Relaxed structures: NaS

In NaS, one S atom in 16 was replaced by P or Br. All runs used one cell of 32 atoms, in which the atoms and the lattice relaxed.

NaS (P63/mmc), relaxed in PBE (Quantum ESPRESSO):
{"group": "P6_3/mmc", "cell": {"a": 4.519, "c": 10.308}, "sites": [["Na", "2a", 0, 0, 0], ["Na", "2d", "1/3", "2/3", 0.75], ["S", "4f", "1/3", "2/3", 0.1444]]}

P substituting for S in NaS (P63/mmc), 1 in 16, spin-polarized, relaxed in PBE (Quantum ESPRESSO):
{"group": "P3m1", "cell": {"a": 9.056, "c": 10.332}, "sites": [["Na", "1a", 0, 0, 0.2513], ["Na", "1b", "1/3", "2/3", 0.002], ["Na", "1b", "1/3", "2/3", 0.4986], ["Na", "1c", "2/3", "1/3", 0.7508], ["Na", "3d", 0.0002, 0.5001, 0.25], ["Na", "3d", 0.1693, 0.3386, 0.7494], ["Na", "3d", 0.3323, 0.1662, 0.0018], ["Na", "3d", 0.3352, 0.1676, 0.4988], ["P", "1a", 0, 0, 0.6429], ["S", "1a", 0, 0, 0.8518], ["S", "1c", "2/3", "1/3", 0.1445], ["S", "1c", "2/3", "1/3", 0.3551], ["S", "3d", 0.1664, 0.3329, 0.3552], ["S", "3d", 0.1672, 0.3345, 0.1441], ["S", "3d", 0.5002, 0.0005, 0.856], ["S", "3d", 0.5003, 0.0006, 0.6457]]}

Br substituting for S in NaS (P63/mmc), 1 in 16, relaxed in PBE (Quantum ESPRESSO):
{"group": "P3m1", "cell": {"a": 9.014, "c": 10.585}, "sites": [["Br", "1a", 0, 0, 0.5905], ["Na", "1a", 0, 0, 0.2408], ["Na", "1b", "1/3", "2/3", 0.5123], ["Na", "1b", "1/3", "2/3", 0.9903], ["Na", "1c", "2/3", "1/3", 0.7524], ["Na", "3d", 0.001, 0.5005, 0.2468], ["Na", "3d", 0.1531, 0.3063, 0.7633], ["Na", "3d", 0.3323, 0.1662, 0.0027], ["Na", "3d", 0.3479, 0.174, 0.4914], ["S", "1a", 0, 0, 0.9069], ["S", "1c", "2/3", "1/3", 0.1441], ["S", "1c", "2/3", "1/3", 0.3494], ["S", "3d", 0.0012, 0.5006, 0.8529], ["S", "3d", 0.0022, 0.5011, 0.6481], ["S", "3d", 0.1696, 0.3393, 0.1479], ["S", "3d", 0.1701, 0.3402, 0.3514]]}
